Computed properties of Ti2TaMo (Pmmm)

Ti2TaMo was derived from Ti2WMo (Pmmm; itself made from Mo by substitution) by replacing W by Ta.

Structure relaxed by PBE in the program GPAW. Relaxed separately: the machine-learned potential MACE-MPA-0 and PBEsol (VASP).

Computing times, on virtual CPUs of a shared server
Method | k-points | One run
PBE (GPAW) | 12×8×8 | 2 min on 4 CPUs
PBEsol (VASP) | 12×8×8 | not given
r2SCAN (VASP) | 12×8×8 | not given
MACE-MPA-0 | n/a | under 1 s on 1 CPU
One run is the wall time to compute the 4-atom cell from scratch, at fixed geometry with those k-points, plus any analysis of its bands, orbitals and charges, which differs between methods.

The density of states is a broadened average over interpolated bands, and can be 20% or more from the value at the Fermi level itself. The Fermi velocity is from interpolated bands, which at times puts it 10 to 20% too low.

The crystal is orthorhombic (Pmmm). Its primitive cell in extended XYZ format, in Å:
4
Lattice="3.2209 0 0 0 4.5603 0 0 0 4.5749" pbc="T T T"
Ti 1.61 2.28 0
Ti 0 2.28 2.287
Mo 1.61 0 2.287
Ta 0 0 0

At 0 K, local-orbital revPBE in the program SIESTA finds no imaginary vibration at the zone centre, though MACE-MPA-0 finds a vibration that is very soft or unstable.

Property | PBE | MACE-MPA-0 | PBEsol
Formation energy (eV/atom) | −0.023 | −0.021 | −0.034
Volume per atom (Å³) | 16.80 | 16.66 | 16.20
Bulk modulus (GPa) | n/a | 142 | n/a
Density of states at E_F (states/eV per atom) | 1.54 | n/a | 1.48
Highest phonon at Γ (cm⁻¹) | n/a | 237 | n/a
Mean Fermi velocity (10⁵ m/s) | 3.6 | n/a | 3.8

It has no band gap in PBE. The force field EAM disagrees on the highest TO phonon at Γ, giving 316 cm⁻¹.